Relaxed structures: Al4PAsSb2

Films of Al4PAsSb2 with (010) faces were cut to different thicknesses. Each has the bulk's composition, and bare surfaces. Indices refer to the conventional cell of the ordered crystal (Cm). On the hexagonal axes of the simpler crystal in which P and As aren't told apart, (010) is of the type {11-20}. The in-plane lattice was held at the bulk's, and all atoms relaxed.

Al4PAsSb2 (Cm), relaxed in r2SCAN (VASP):
{"group": "Cm", "cell": {"a": 13.829, "b": 4.153, "c": 7.192, "beta": 99.99}, "sites": [["Al", "2a", 0.2592, 0.5, 0.2458], ["Al", "2a", 0.26, 0, 0.7605], ["Al", "2a", 0.4862, 0.5, 0.996], ["Al", "2a", 0.4927, 0, 0.4971], ["As", "2a", 0.3122, 0, 0.4375], ["P", "2a", 0.3118, 0.5, 0.9371], ["Sb", "2a", 0.0633, 0.5, 0.1848], ["Sb", "2a", 0.0647, 0, 0.6913]]}

The (010) surface of Al4PAsSb2 (Cm), 4.1 Å film, relaxed in r2SCAN (VASP):
16
Lattice="7.1916 0.0007 0 -2.401 13.6193 0 0 0 15.0741" pbc="T T F"
Sb 0.992 5.858 6.071
Sb 3.41 12.596 6.073
As 3.402 2.408 6.374
P -1.399 9.223 6.615
Al 1.391 3.489 7.217
Al 3.77 0.183 7.265
Al -1.028 7.041 7.326
Al 3.831 10.276 7.311
Al 0.173 0.232 7.748
Al 5.032 3.466 7.763
Al 2.57 6.992 7.809
Al 0.19 10.299 7.857
P -0.199 2.414 8.46
As 2.202 9.218 8.7
Sb 4.61 5.786 9.001
Sb -0.209 12.668 9.003

The (010) surface of Al4PAsSb2 (Cm), 4.1 Å film, relaxed in PBEsol (VASP):
16
Lattice="7.181 0 0 -2.3986 13.5999 0 0 0 15.0741" pbc="T T F"
Sb 0.976 5.841 6.056
Sb 3.393 12.573 6.064
As 3.392 2.398 6.347
P -1.401 9.207 6.577
Al 1.394 3.49 7.243
Al 3.773 0.185 7.294
Al -1.018 7.037 7.347
Al 3.834 10.268 7.332
Al 0.182 0.237 7.727
Al 5.033 3.468 7.742
Al 2.573 6.985 7.78
Al 0.195 10.29 7.831
P -0.202 2.408 8.498
As 2.193 9.198 8.727
Sb 4.592 5.773 9.011
Sb -0.223 12.641 9.018

The (010) surface of Al4PAsSb2 (Cm), 6.2 Å film, relaxed in r2SCAN (VASP):
24
Lattice="7.1916 0.0007 0 -2.401 13.6193 0 0 0 17.1482" pbc="T T F"
Sb 1.216 5.95 6.114
Sb 3.7 12.784 6.122
As 3.561 2.571 6.39
P -1.245 9.35 6.494
Al 3.795 0.21 6.834
Al -1.05 7.07 6.851
Al 1.348 3.431 6.989
Al 3.844 10.255 6.971
Al 6.957 0.026 8.574
P -0.172 2.451 8.574
Al 4.647 3.134 8.574
Sb 4.603 5.81 8.574
Al 2.109 6.737 8.574
As 2.221 9.246 8.574
Al -0.232 9.95 8.574
Sb -0.176 12.629 8.574
Al 1.348 3.431 10.159
Al 3.844 10.255 10.178
Al 3.795 0.21 10.314
Al -1.05 7.07 10.297
P -1.245 9.35 10.655
As 3.561 2.571 10.758
Sb 1.216 5.95 11.034
Sb 3.7 12.784 11.027

The (010) surface of Al4PAsSb2 (Cm), 6.2 Å film, relaxed in PBEsol (VASP):
24
Lattice="7.181 0 0 -2.3986 13.5999 0 0 0 17.1482" pbc="T T F"
Sb 1.22 5.945 6.107
Sb 3.707 12.77 6.118
As 3.569 2.576 6.37
P -1.231 9.344 6.47
Al 3.801 0.209 6.866
Al -1.042 7.06 6.881
Al 1.356 3.435 7.012
Al 3.851 10.249 6.996
Al 6.917 0.022 8.574
P -0.184 2.445 8.574
Al 4.625 3.109 8.574
Sb 4.574 5.787 8.574
Al 2.072 6.714 8.574
As 2.203 9.226 8.574
Al -0.254 9.918 8.574
Sb -0.2 12.6 8.574
Al 1.356 3.435 10.136
Al 3.851 10.249 10.152
Al 3.801 0.209 10.283
Al -1.042 7.06 10.267
P -1.231 9.344 10.678
As 3.569 2.576 10.778
Sb 1.22 5.945 11.041
Sb 3.707 12.77 11.03

The (010) surface of Al4PAsSb2 (Cm), 8.3 Å film, relaxed in r2SCAN (VASP):
32
Lattice="7.1916 0.0007 0 -2.401 13.6193 0 0 0 19.2224" pbc="T T F"
Sb 1.209 5.934 5.992
Sb 3.676 12.775 6
As 3.574 2.575 6.466
P -1.234 9.359 6.584
Al 3.86 0.218 6.949
Al -0.961 7.082 6.959
Al 1.4 3.509 7.11
Al 3.881 10.332 7.075
Al 7.031 0.086 8.339
Al 2.226 6.809 8.318
Al 4.734 3.185 8.55
P -0.118 2.473 8.603
As 2.274 9.275 8.588
Al -0.16 9.993 8.576
Sb 4.677 5.868 8.67
Sb -0.139 12.675 8.668
As 3.474 2.465 10.635
Al 1.041 3.183 10.647
Sb 1.062 5.866 10.554
P -1.319 9.283 10.619
Sb 3.476 12.678 10.552
Al 3.533 9.995 10.672
Al 3.426 0 10.905
Al 5.831 6.895 10.884
Al 5.082 3.522 12.148
Al 0.199 10.319 12.112
Al 0.239 0.273 12.263
Al 2.66 7.027 12.274
P -0.034 2.55 12.639
As 2.374 9.384 12.756
Sb 4.877 5.966 13.222
Sb 0.008 12.744 13.231

The (010) surface of Al4PAsSb2 (Cm), 8.3 Å film, relaxed in PBEsol (VASP):
32
Lattice="7.181 0 0 -2.3986 13.5999 0 0 0 19.2224" pbc="T T F"
Sb 1.197 5.922 5.965
Sb 3.666 12.759 5.978
As 3.579 2.576 6.46
P -1.22 9.351 6.568
Al 3.875 0.218 7.012
Al -0.944 7.073 7.015
Al 3.896 10.343 7.116
Al 1.415 3.531 7.158
Al 7.008 0.083 8.312
Al 2.209 6.79 8.286
P -0.125 2.465 8.61
Al 4.721 3.168 8.56
As 2.262 9.255 8.587
Al -0.169 9.967 8.581
Sb 4.654 5.851 8.706
Sb -0.157 12.649 8.705
Sb 1.042 5.849 10.518
Sb 3.455 12.651 10.517
As 3.461 2.455 10.635
Al 1.03 3.167 10.642
P -1.325 9.265 10.612
Al 3.522 9.968 10.662
Al 5.808 6.883 10.91
Al 1.009 13.59 10.937
Al 5.096 3.543 12.106
Al 0.216 10.331 12.064
Al 0.256 0.273 12.207
Al 2.676 7.018 12.211
P -0.021 2.551 12.655
As 2.38 9.376 12.762
Sb 4.866 5.959 13.244
Sb -0.003 12.721 13.257

The (010) surface of Al4PAsSb2 (Cm), 10.4 Å film, relaxed in r2SCAN (VASP):
40
Lattice="7.1916 0.0007 0 -2.401 13.6193 0 0 0 21.2965" pbc="T T F"
Sb 1.256 5.952 6.039
Sb 3.731 12.797 6.04
As 3.59 2.606 6.47
P -1.207 9.393 6.602
Al 3.884 0.244 6.87
Al -0.941 7.113 6.894
Al 1.416 3.518 7.138
Al 3.904 10.346 7.095
Al 7.057 0.088 8.407
Al 2.238 6.811 8.395
Sb 4.687 5.863 8.533
Sb -0.117 12.671 8.527
P -0.115 2.48 8.644
Al 4.738 3.201 8.573
As 2.283 9.285 8.615
Al -0.143 10.011 8.615
Al 3.501 0.052 10.648
As 3.514 2.51 10.648
Al 1.055 3.187 10.648
Sb 1.11 5.892 10.648
Al 5.87 6.933 10.648
P -1.276 9.315 10.648
Al 3.569 10.01 10.648
Sb 3.561 12.719 10.648
P -0.115 2.48 12.652
Al 4.738 3.201 12.724
As 2.283 9.285 12.681
Al -0.143 10.011 12.681
Sb 4.687 5.863 12.764
Sb -0.117 12.671 12.769
Al 7.057 0.088 12.889
Al 2.238 6.811 12.902
Al 1.416 3.518 14.158
Al 3.904 10.346 14.202
Al 3.884 0.244 14.427
Al -0.941 7.113 14.403
P -1.207 9.393 14.695
As 3.59 2.606 14.827
Sb 1.256 5.952 15.258
Sb 3.731 12.797 15.256

The (010) surface of Al4PAsSb2 (Cm), 10.4 Å film, relaxed in PBEsol (VASP):
40
Lattice="7.181 0 0 -2.3986 13.5999 0 0 0 21.2965" pbc="T T F"
Sb 1.261 5.944 6.032
Sb 3.735 12.783 6.034
As 3.592 2.615 6.457
P -1.193 9.392 6.586
Al 3.896 0.249 6.909
Al -0.923 7.109 6.931
Al 3.916 10.352 7.139
Al 1.428 3.535 7.186
Al 7.032 0.083 8.405
Al 2.221 6.79 8.392
Sb 4.67 5.845 8.538
Sb -0.131 12.644 8.531
Al 4.725 3.186 8.575
As 2.27 9.265 8.618
Al -0.153 9.987 8.62
P -0.126 2.473 8.651
Al 3.489 0.044 10.648
As 3.5 2.506 10.648
Al 1.043 3.173 10.648
Sb 1.103 5.874 10.648
Al 5.854 6.919 10.648
P -1.281 9.3 10.648
Al 3.558 9.984 10.648
Sb 3.553 12.692 10.648
P -0.126 2.473 12.646
Al 4.725 3.186 12.721
As 2.27 9.265 12.678
Al -0.153 9.987 12.677
Sb 4.67 5.845 12.758
Sb -0.131 12.644 12.766
Al 7.032 0.083 12.892
Al 2.221 6.79 12.905
Al 1.428 3.535 14.111
Al 3.916 10.352 14.158
Al 3.896 0.249 14.387
Al -0.923 7.109 14.365
P -1.193 9.392 14.71
As 3.592 2.615 14.839
Sb 1.261 5.944 15.264
Sb 3.735 12.783 15.262
